Relaxed structures: NaLiBe2P2

In NaLiBe2P2, a fraction x of the Na atoms was replaced by K. Every composition used one cell of 12 atoms with 2 of these sites, and the atoms and the lattice relaxed.

NaLiBe2P2 (P-3m1), relaxed in HSE06 (our DFT code):
{"group": "P-3m1", "cell": {"a": 3.642, "c": 8.042}, "sites": [["Be", "2d", "1/3", "2/3", 0.7182], ["Li", "1b", 0, 0, 0.5], ["Na", "1a", 0, 0, 0], ["P", "2d", "1/3", "2/3", 0.2741]]}

NaLiBe2P2 (started in P-3m1), relaxed in vdW-DF2 (VASP):
{"group": "C2/m", "cell": {"a": 6.358, "b": 3.671, "c": 8.32, "beta": 90.01}, "sites": [["Be", "4i", 0.1667, 0.5, 0.7262], ["Li", "2c", 0, 0, 0.5], ["Na", "2a", 0, 0, 0], ["P", "4i", 0.1667, 0.5, 0.2695]]}

NaLiBe2P2 (started in P-3m1), relaxed in LC-ωPBE (our DFT code):
{"group": "C2/m", "cell": {"a": 6.285, "b": 3.625, "c": 7.971, "beta": 90.02}, "sites": [["Be", "4i", 0.1669, 0.5, 0.2815], ["Li", "2c", 0, 0, 0.5], ["Na", "2a", 0, 0, 0], ["P", "4i", 0.1664, 0.5, 0.7266]]}

KNaLi2Be4P4 (C2/m), relaxed in r2SCAN (our DFT code):
{"group": "C2/m", "cell": {"a": 18.11, "b": 3.667, "c": 6.361, "beta": 110.46}, "sites": [["Be", "4i", 0.1462, 0, 0.8133], ["Be", "4i", 0.1467, 0.5, 0.3152], ["K", "2a", 0, 0, 0], ["Li", "4i", 0.2497, 0.5, 0.7564], ["Na", "2d", 0, 0.5, 0.5], ["P", "4i", 0.1407, 0, 0.477], ["P", "4i", 0.1436, 0.5, 0.9765]]}

KNaLi2Be4P4 (C2/m), relaxed in vdW-DF2 (VASP):
{"group": "C2/m", "cell": {"a": 18.628, "b": 3.688, "c": 6.401, "beta": 109.95}, "sites": [["Be", "4i", 0.1433, 0, 0.8113], ["Be", "4i", 0.1442, 0.5, 0.3142], ["K", "2a", 0, 0, 0], ["Li", "4i", 0.2492, 0.5, 0.7602], ["Na", "2d", 0, 0.5, 0.5], ["P", "4i", 0.1388, 0, 0.4763], ["P", "4i", 0.1426, 0.5, 0.9768]]}

KNaLi2Be4P4 (C2/m), relaxed in r2SCAN+rVV10 (our DFT code):
{"group": "C2/m", "cell": {"a": 17.969, "b": 3.664, "c": 6.355, "beta": 110.64}, "sites": [["Be", "4i", 0.1465, 0, 0.8134], ["Be", "4i", 0.1471, 0.5, 0.3154], ["K", "2a", 0, 0, 0], ["Li", "4i", 0.2498, 0.5, 0.7561], ["Na", "2d", 0, 0.5, 0.5], ["P", "4i", 0.1409, 0, 0.477], ["P", "4i", 0.1436, 0.5, 0.9762]]}

KNaLi2Be4P4 (C2/m), relaxed in LC-ωPBE (our DFT code):
{"group": "C2/m", "cell": {"a": 17.911, "b": 3.641, "c": 6.322, "beta": 110.61}, "sites": [["Be", "4i", 0.1479, 0, 0.8152], ["Be", "4i", 0.1484, 0.5, 0.3168], ["K", "2a", 0, 0, 0], ["Li", "4i", 0.2497, 0.5, 0.7559], ["Na", "2d", 0, 0.5, 0.5], ["P", "4i", 0.1416, 0, 0.478], ["P", "4i", 0.1444, 0.5, 0.9775]]}

KLiBe2P2 (C2/m), relaxed in HSE06 (our DFT code):
{"group": "C2/m", "cell": {"a": 6.369, "b": 3.677, "c": 8.733, "beta": 90.01}, "sites": [["Be", "4i", 0.1667, 0.5, 0.3062], ["K", "2a", 0, 0, 0], ["Li", "2c", 0, 0, 0.5], ["P", "4i", 0.1666, 0.5, 0.7053]]}

KLiBe2P2 (started in C2/m), relaxed in PBEsol (our DFT code):
{"group": "P-3m1", "cell": {"a": 3.676, "c": 8.51}, "sites": [["Be", "2d", "1/3", "2/3", 0.6887], ["K", "1a", 0, 0, 0], ["Li", "1b", 0, 0, 0.5], ["P", "2d", "1/3", "2/3", 0.2965]]}

KLiBe2P2 (started in C2/m), relaxed in r2SCAN (our DFT code):
{"group": "P-3m1", "cell": {"a": 3.683, "c": 8.784}, "sites": [["Be", "2d", "1/3", "2/3", 0.6978], ["K", "1a", 0, 0, 0], ["Li", "1b", 0, 0, 0.5], ["P", "2d", "1/3", "2/3", 0.2924]]}

KLiBe2P2 (C2/m), relaxed in vdW-DF2 (VASP):
{"group": "C2/m", "cell": {"a": 6.421, "b": 3.707, "c": 9.053, "beta": 90.01}, "sites": [["Be", "4i", 0.1667, 0.5, 0.7036], ["K", "2a", 0, 0, 0], ["Li", "2c", 0, 0, 0.5], ["P", "4i", 0.1667, 0.5, 0.2893]]}

KLiBe2P2 (started in C2/m), relaxed in r2SCAN+rVV10 (our DFT code):
{"group": "P-3m1", "cell": {"a": 3.68, "c": 8.703}, "sites": [["Be", "2d", "1/3", "2/3", 0.6969], ["K", "1a", 0, 0, 0], ["Li", "1b", 0, 0, 0.5], ["P", "2d", "1/3", "2/3", 0.2926]]}

KLiBe2P2 (C2/m), relaxed in LC-ωPBE (our DFT code):
{"group": "C2/m", "cell": {"a": 6.341, "b": 3.657, "c": 8.682, "beta": 90.05}, "sites": [["Be", "4i", 0.1668, 0.5, 0.306], ["K", "2a", 0, 0, 0], ["Li", "2c", 0, 0, 0.5], ["P", "4i", 0.1664, 0.5, 0.7056]]}
